Trigonal HgSnS3 from first principles

HgSnS3 was modelled from ZnSnTe3 (R3m; itself made from Sb2Te3 by substitution) by replacing Zn by Hg, then replacing Te by S.

How was it computed?
We optimised the atoms and lattice with plane-wave PBEsol in VASP, keeping the symmetry.

Computing times, on virtual CPUs of a shared server
Method | k-points | One run
PBEsol (VASP) | 11×11×11 | 1.8 min on 1 CPU
One run is the wall time to compute the 5-atom cell from scratch, at fixed geometry with those k-points, plus any analysis of its bands, orbitals and charges, which differs between methods.

A machine-learned potential finds that this structure, once disturbed, distorts and gains at least 121 meV per atom. The density of states is a broadened average over interpolated bands, and can be 20% or more from the value at the Fermi level itself. The formation energy's elemental references include the S8 molecule.

What does the calculation predict?
Method | Formation energy (eV/atom) | Volume per atom (Å³) | Density of states at E_F (states/eV per atom)
PBEsol | −0.175 | 22.12 | 0.27

It has no band gap in PBEsol, and the states at the Fermi level are mainly S p. Local-orbital PBE in the program CP2K disagrees on the volume per atom, giving 25.81 Å³. The machine-learned potential SevenNet-l3i5 has no result, as it relaxes the crystal to another structure.

Where are the atoms?
data_HgSnS3
_symmetry_space_group_name_H-M 'R3m'
_symmetry_Int_Tables_number 160
_cell_length_a 3.867
_cell_length_b 3.867
_cell_length_c 25.617
_cell_angle_alpha 90
_cell_angle_beta 90
_cell_angle_gamma 120
loop_
_atom_site_label
_atom_site_fract_x
_atom_site_fract_y
_atom_site_fract_z
Hg1 0 0 0.5902
Sn1 0 0 0.3991
S1 0 0 0.7857
S2 0 0 0.2176
S3 0 0 0.0074